Relaxed structures: VH4O2Cl2

In VH4O2Cl2, a fraction x of the Cl atoms was replaced by I. Every composition used one cell of 9 atoms with 2 of these sites, and the atoms and the lattice relaxed.

VH4O2Cl2 (C2/m), spin-polarized, not the ground state, relaxed in PBEsol (VASP) (doubtful):
{"group": "C2/m", "cell": {"a": 7.228, "b": 8.595, "c": 3.595, "beta": 100.9}, "sites": [["Cl", "4i", 0.2353, 0, 0.5847], ["H", "8j", 0.0915, 0.3105, 0.1637], ["O", "4g", 0, 0.2423, 0], ["V", "2a", 0, 0, 0]]}

VH4O2Cl2 (C2/m), spin-polarized, not the ground state, relaxed in LDA+U (GPAW):
{"group": "C2/m", "cell": {"a": 6.97, "b": 8.503, "c": 3.579, "beta": 98.64}, "sites": [["Cl", "4i", 0.2479, 0, 0.5674], ["H", "8j", 0.0892, 0.314, 0.1688], ["O", "4g", 0, 0.2445, 0], ["V", "2a", 0, 0, 0]]}

VH4O2Cl2 (C2/m), spin-polarized, not the ground state, relaxed in r2SCAN (GPAW):
{"group": "C2/m", "cell": {"a": 7.182, "b": 8.753, "c": 3.634, "beta": 97.5}, "sites": [["Cl", "4i", 0.2417, 0, 0.5549], ["H", "8j", 0.0838, 0.3087, 0.1615], ["O", "4g", 0, 0.2426, 0], ["V", "2a", 0, 0, 0]]}

VH4O2Cl2 (C2/m), spin-polarized, not the ground state, relaxed in MS-B86bl (VASP) (doubtful: it relaxed to a cell whose proportions differ from the given one's by over 8%):
{"group": "C2/m", "cell": {"a": 8.172, "b": 8.866, "c": 3.724, "beta": 105.97}, "sites": [["Cl", "4i", 0.2179, 0, 0.6265], ["H", "8j", 0.0913, 0.3074, 0.1413], ["O", "4g", 0, 0.2421, 0], ["V", "2a", 0, 0, 0]]}

VH4O2Cl2 (C2/m), spin-polarized, not the ground state, relaxed in AM05 (SIESTA):
{"group": "C2/m", "cell": {"a": 7.502, "b": 8.592, "c": 3.628, "beta": 103.51}, "sites": [["Cl", "4i", 0.2305, 0, 0.607], ["H", "8j", 0.0947, 0.3115, 0.1575], ["O", "4g", 0, 0.2419, 0], ["V", "2a", 0, 0, 0]]}

VH4O2ICl (Cm), spin-polarized, not the ground state, relaxed in LDA+U (GPAW):
{"group": "Cm", "cell": {"a": 7.413, "b": 8.877, "c": 3.838, "beta": 98.63}, "sites": [["Cl", "2a", 0.2568, 0.5, 0.4149], ["H", "4b", 0.0864, 0.2961, 0.1658], ["H", "4b", 0.4204, 0.1948, 0.8489], ["I", "2a", 0.2583, 0, 0.5496], ["O", "4b", 0.4956, 0.2654, 0.0123], ["V", "2a", 0.48, 0.5, 0.9816]]}

VH4O2ICl (Cm), spin-polarized, not the ground state, relaxed in r2SCAN (GPAW):
{"group": "Cm", "cell": {"a": 7.691, "b": 9.243, "c": 3.903, "beta": 97.9}, "sites": [["Cl", "2a", 0.269, 0.5, 0.4361], ["H", "4b", 0.0806, 0.288, 0.15], ["H", "4b", 0.4243, 0.2044, 0.8475], ["I", "2a", 0.2554, 0, 0.5513], ["O", "4b", 0.491, 0.2696, 0.0131], ["V", "2a", 0.4837, 0.5, 0.9915]]}

VH4O2ICl (Cm), spin-polarized, not the ground state, relaxed in MS-B86bl (VASP) (doubtful: it relaxed to a cell whose proportions differ from the given one's by over 8%):
{"group": "Cm", "cell": {"a": 8.628, "b": 9.562, "c": 3.948, "beta": 104.53}, "sites": [["Cl", "2a", 0.2082, 0, 0.6121], ["H", "4b", 0.0837, 0.2899, 0.1381], ["H", "4b", 0.4167, 0.2188, 0.8654], ["I", "2a", 0.2649, 0.5, 0.382], ["O", "4b", 0.0064, 0.2255, 0.9945], ["V", "2a", 0.0132, 0, 0.0099]]}

VH4O2ICl (Cm), spin-polarized, not the ground state, relaxed in AM05 (SIESTA):
{"group": "Cm", "cell": {"a": 7.805, "b": 9.125, "c": 3.862, "beta": 102.18}, "sites": [["Cl", "2a", 0.2718, 0.5, 0.398], ["H", "4b", 0.0897, 0.2892, 0.1506], ["H", "4b", 0.4155, 0.2022, 0.8483], ["I", "2a", 0.2485, 0, 0.5913], ["O", "4b", 0.4932, 0.2713, 0.0127], ["V", "2a", 0.4832, 0.5, 0.9874]]}

VH4O2I2 (C2/m), spin-polarized, relaxed in r2SCAN (GPAW):
{"group": "C2/m", "cell": {"a": 9.871, "b": 9.338, "c": 4.138, "beta": 114.3}, "sites": [["H", "8j", 0.0871, 0.2889, 0.0891], ["I", "4i", 0.2215, 0, 0.7173], ["O", "4g", 0, 0.227, 0], ["V", "2a", 0, 0, 0]]}

VH4O2I2 (C2/m), spin-polarized, relaxed in MS-B86bl (VASP):
{"group": "C2/m", "cell": {"a": 10.062, "b": 9.358, "c": 4.222, "beta": 113.09}, "sites": [["H", "8j", 0.085, 0.2908, 0.0917], ["I", "4i", 0.2139, 0, 0.6993], ["O", "4g", 0, 0.2293, 0], ["V", "2a", 0, 0, 0]]}

VH4O2I2 (C2/m), spin-polarized, relaxed in AM05 (SIESTA):
{"group": "C2/m", "cell": {"a": 9.646, "b": 9.057, "c": 4.112, "beta": 114.32}, "sites": [["H", "8j", 0.0911, 0.2957, 0.0954], ["I", "4i", 0.2215, 0, 0.7137], ["O", "4g", 0, 0.2296, 0], ["V", "2a", 0, 0, 0]]}
